Crystal record: C6H2B2F2Se4 (P-1)

C6H2B2F2Se4 was derived from C6H2B2Cl2O4 (P-1) by replacing O by Se, then replacing Cl by F.

The geometry is from r2SCAN+D3(BJ) (our DFT code, 500 eV cutoff) under symmetry constraints. Values from the hybrid HSE06+D3(BJ) (our DFT code) and rVV10 (our DFT code) follow a separate relaxation.

Computing times, on virtual CPUs of a shared AMD EPYC server
Method | k-points | One run
r2SCAN+D3(BJ) (our DFT code) | 7×4×3 | 96 s on 1 CPU
r2SCAN+D3(BJ) (GPAW) | 7×4×3 | not given
rVV10 (our DFT code) | 7×4×3 | 61 s on 1 CPU
mBEEF (VASP) | 7×4×3 | not given
r2SCAN+D3(BJ)-ATM (our DFT code) | 7×4×3 | 77 s on 1 CPU
SCAN0 (VASP) | 4×2×2 | not given
HSE06+D3(BJ) (our DFT code) | 4×3×2 | 2.3 min on 1 CPU
HSE06+D3(BJ) (VASP) | 4×3×2 | not given
One run is the wall time to compute the 16-atom cell from scratch, at fixed geometry with those k-points, plus any analysis of its bands, orbitals and charges, which differs between methods. Semilocal runs correct the energies, forces and stresses of HSE06+D3(BJ) (our DFT code) and HSE06+D3(BJ) (VASP) for a coarse k-mesh, and a single run's time leaves them out.

An atom moved by 1.0 Å as the cell relaxed, so its bonds may not be those that it was built with. The cell's proportions changed by 41% as it relaxed. The formation energy's elemental references include diamond-cubic C. HSE06+D3(BJ) (our DFT code): In tests on layered crystals, this functional made a layer's own lattice about 1% too small, and put the layers about 3% too close. The HSE06+D3(BJ) k-mesh is coarse, which can put its gap about 0.05 eV off.

{"space_group": "P-1 (No. 2)", "abc_angstrom": [4.098, 6.472, 9.878], "angles": [101.87, 90.26, 96.17], "sites": [["H", "2i", 0.1798, 0.1945, 0.0858], ["B", "2i", 0.2491, 0.249, 0.6275], ["C", "2i", 0.0321, 0.5108, 0.8616], ["C", "2i", 0.1319, 0.3371, 0.9092], ["C", "2i", 0.1001, 0.327, 0.0479], ["Se", "2i", 0.3005, 0.1134, 0.7829], ["Se", "2i", 0.0771, 0.5219, 0.6722], ["F", "2i", 0.3197, 0.1627, 0.4994]]}

Property | r2SCAN+D3(BJ) | HSE06+D3(BJ) | rVV10
Band gap (eV) | 3.16 | 3.88 | 2.68
Formation energy (eV/atom) | −0.423 | −0.368 | −0.392
Volume per atom (Å³) | 15.93 | 15.70 | 15.80
Bulk modulus (GPa) | n/a | n/a | 13
Shear modulus (GPa) | n/a | n/a | 6

In r2SCAN+D3(BJ) the gap is nearly direct; the valence edge is mainly Se p and C p.

At 0 K, rVV10 finds no imaginary vibration at the zone centre.